Crystal record: HfNbMo2C4 (Cmmm)

HfNbMo2C4 was built from HfNbTi2C4 (Cmmm; itself made from HfC by substitution) by replacing Ti by Mo.

Structure relaxed by r2SCAN in our DFT code. Relaxed separately: PBEsol (our DFT code) and the machine-learned potential PET-MAD-S 1.6.

Computing times, on virtual CPUs of a shared AMD EPYC server
Method | k-points | One run
r2SCAN (our DFT code) | 7×7×11 | 65 s on 1 CPU
r2SCAN (VASP) | 7×7×11 | not given
PBEsol (our DFT code) | 7×7×11 | 38 s on 1 CPU
r2SCAN+SOC (our DFT code) | 7×7×11 | 78 s on 2 CPUs
TM (VASP) | 7×7×11 | not given
HSE06 (our DFT code) | 6×6×9 | 47 s on 4 CPUs
HSE03 (our DFT code) | 6×6×9 | 56 s on 4 CPUs
PET-MAD-S 1.6 | n/a | under 1 s on 1 CPU
One run is the wall time to compute the 8-atom cell from scratch, at fixed geometry with those k-points, plus any analysis of its bands, orbitals and charges, which differs between methods.

A machine-learned potential finds that this structure, once disturbed, distorts and gains at least 15 meV per atom. The formation energy's elemental references include diamond-cubic C. The density of states is a broadened average over interpolated bands, and can be 20% or more from the value at the Fermi level itself.

Property | Method and value
Formation energy (eV/atom) | r2SCAN gives −0.405, PBEsol gives −0.371, PET-MAD-S 1.6 gives −0.399
Volume per atom (Å³) | r2SCAN gives 11.04, PBEsol gives 10.81, PET-MAD-S 1.6 gives 10.99
Bulk modulus (GPa) | PBEsol gives 319, PET-MAD-S 1.6 gives 279
Density of states at E_F (states/eV per atom) | r2SCAN gives 0.40, PBEsol gives 0.40
Shear modulus (GPa) | PBEsol gives 202, PET-MAD-S 1.6 gives 132
Debye temperature from elasticity (K) | PBEsol gives 676, PET-MAD-S 1.6 gives 553

It has no band gap in r2SCAN. It has none in HSE06 or HSE03 either.

At 0 K, PBEsol finds it unstable, with imaginary vibration at the zone centre (down to 80i cm⁻¹).

The crystal is orthorhombic, Cmmm (No. 65), with a = 6.309 Å, b = 8.902 Å, c = 3.145 Å. Its sites are C 4g (0.246, 0, 0), 4j (0, 0.248, 1/2); Mo 4e (1/4, 1/4, 0); Nb 2d (0, 0, 1/2); Hf 2c (0, 1/2, 1/2).